Relaxed structures: LaCu2

Hydrostatic pressure was applied to LaCu2. The atoms and the lattice relaxed at each pressure.

LaCu2 (P6/mmm), relaxed in LDA (VASP):
{"group": "P6/mmm", "cell": {"a": 4.228, "c": 3.702}, "sites": [["Cu", "2d", "1/3", "2/3", 0.5], ["La", "1a", 0, 0, 0]]}

LaCu2 (P6/mmm), relaxed in optB88-vdW (SIESTA):
{"group": "P6/mmm", "cell": {"a": 4.315, "c": 3.865}, "sites": [["Cu", "2d", "1/3", "2/3", 0.5], ["La", "1a", 0, 0, 0]]}

LaCu2 (P6/mmm), at 2.5 GPa, relaxed in PBEsol (our DFT code):
{"group": "P6/mmm", "cell": {"a": 4.248, "c": 3.674}, "sites": [["Cu", "2d", "1/3", "2/3", 0.5], ["La", "1a", 0, 0, 0]]}

LaCu2 (P6/mmm), at 2.5 GPa, relaxed in LDA (VASP):
{"group": "P6/mmm", "cell": {"a": 4.204, "c": 3.638}, "sites": [["Cu", "2d", "1/3", "2/3", 0.5], ["La", "1a", 0, 0, 0]]}

LaCu2 (P6/mmm), at 2.5 GPa, relaxed in r2SCAN (our DFT code):
{"group": "P6/mmm", "cell": {"a": 4.273, "c": 3.78}, "sites": [["Cu", "2d", "1/3", "2/3", 0.5], ["La", "1a", 0, 0, 0]]}

LaCu2 (P6/mmm), at 2.5 GPa, relaxed in optB88-vdW (SIESTA):
{"group": "P6/mmm", "cell": {"a": 4.288, "c": 3.782}, "sites": [["Cu", "2d", "1/3", "2/3", 0.5], ["La", "1a", 0, 0, 0]]}

LaCu2 (P6/mmm), at 5 GPa, relaxed in PBEsol (our DFT code):
{"group": "P6/mmm", "cell": {"a": 4.225, "c": 3.61}, "sites": [["Cu", "2d", "1/3", "2/3", 0.5], ["La", "1a", 0, 0, 0]]}

LaCu2 (P6/mmm), at 5 GPa, relaxed in r2SCAN (our DFT code):
{"group": "P6/mmm", "cell": {"a": 4.248, "c": 3.709}, "sites": [["Cu", "2d", "1/3", "2/3", 0.5], ["La", "1a", 0, 0, 0]]}

LaCu2 (P6/mmm), at 5 GPa, relaxed in optB88-vdW (SIESTA):
{"group": "P6/mmm", "cell": {"a": 4.267, "c": 3.715}, "sites": [["Cu", "2d", "1/3", "2/3", 0.5], ["La", "1a", 0, 0, 0]]}

LaCu2 (P6/mmm), at 7.5 GPa, relaxed in PBEsol (our DFT code):
{"group": "P6/mmm", "cell": {"a": 4.205, "c": 3.55}, "sites": [["Cu", "2d", "1/3", "2/3", 0.5], ["La", "1a", 0, 0, 0]]}

LaCu2 (P6/mmm), at 7.5 GPa, relaxed in r2SCAN (our DFT code):
{"group": "P6/mmm", "cell": {"a": 4.226, "c": 3.648}, "sites": [["Cu", "2d", "1/3", "2/3", 0.5], ["La", "1a", 0, 0, 0]]}

LaCu2 (P6/mmm), at 7.5 GPa, relaxed in optB88-vdW (SIESTA):
{"group": "P6/mmm", "cell": {"a": 4.245, "c": 3.648}, "sites": [["Cu", "2d", "1/3", "2/3", 0.5], ["La", "1a", 0, 0, 0]]}

LaCu2 (P6/mmm), at 10 GPa, relaxed in PBEsol (our DFT code):
{"group": "P6/mmm", "cell": {"a": 4.193, "c": 3.482}, "sites": [["Cu", "2d", "1/3", "2/3", 0.5], ["La", "1a", 0, 0, 0]]}

LaCu2 (P6/mmm), at 10 GPa, relaxed in r2SCAN (our DFT code):
{"group": "P6/mmm", "cell": {"a": 4.207, "c": 3.592}, "sites": [["Cu", "2d", "1/3", "2/3", 0.5], ["La", "1a", 0, 0, 0]]}

LaCu2 (P6/mmm), at 10 GPa, relaxed in optB88-vdW (SIESTA):
{"group": "P6/mmm", "cell": {"a": 4.227, "c": 3.597}, "sites": [["Cu", "2d", "1/3", "2/3", 0.5], ["La", "1a", 0, 0, 0]]}
